Tetragonal Ti5MoAl10 from first principles

Ti5MoAl10 was built from Ti5RuAl10 (P4mm; itself made from Ti5Al11 by substitution) by replacing Ru by Mo.

Method
The geometry is from r2SCAN (VASP, 450 eV cutoff) under symmetry constraints. Values from PBEsol (VASP) and the machine-learned potential PET-OMat-S follow a separate relaxation.

Computing times, on virtual CPUs of a shared Intel Xeon server
Method | k-points | One run
r2SCAN (VASP) | 8×8×2 | 3.3 min on 8 CPUs
PBEsol (VASP) | 8×8×2 | 2.7 min on 2 CPUs
PET-OMat-S | n/a | under 1 s on 1 CPU
One run is the wall time to compute the 16-atom cell from scratch, at fixed geometry with those k-points, plus any analysis of its bands, orbitals and charges, which differs between methods.

The density of states is a broadened average over interpolated bands, and can be 20% or more from the value at the Fermi level itself.

Structure
The crystal is tetragonal (P4mm). Its primitive cell in fractional coordinates:
a, b, c = 3.878, 3.878, 16.618 Å; α, β, γ = 90°, 90°, 90°
Al 0.5 0 0.0012
Al 0 0.5 0.4983
Al 0.5 0 0.4983
Al 0 0.5 0.0012
Al 0 0.5 0.2516
Al 0.5 0 0.7497
Al 0.5 0 0.2516
Al 0 0.5 0.7497
Al 0 0 0.6248
Al 0.5 0.5 0.8755
Ti 0.5 0.5 0.3764
Ti 0 0 0.8791
Ti 0 0 0.1194
Ti 0.5 0.5 0.6206
Ti 0.5 0.5 0.1286
Mo 0 0 0.3742

Properties
Formation energy (eV/atom): r2SCAN gives −0.446, PBEsol gives −0.408, PET-OMat-S gives −0.387
Volume per atom (Å³): r2SCAN gives 15.62, PBEsol gives 15.46, PET-OMat-S gives 15.84
Bulk modulus (GPa): PET-OMat-S gives 112
Density of states within 0.4 eV of E_F (states/eV per atom): r2SCAN gives 0.45, PBEsol gives 0.50

It has no band gap in r2SCAN, and the states at the Fermi level are mainly Ti d.

Stability
At 0 K, PET-OMat-S finds no imaginary vibration in a supercell of 64 atoms.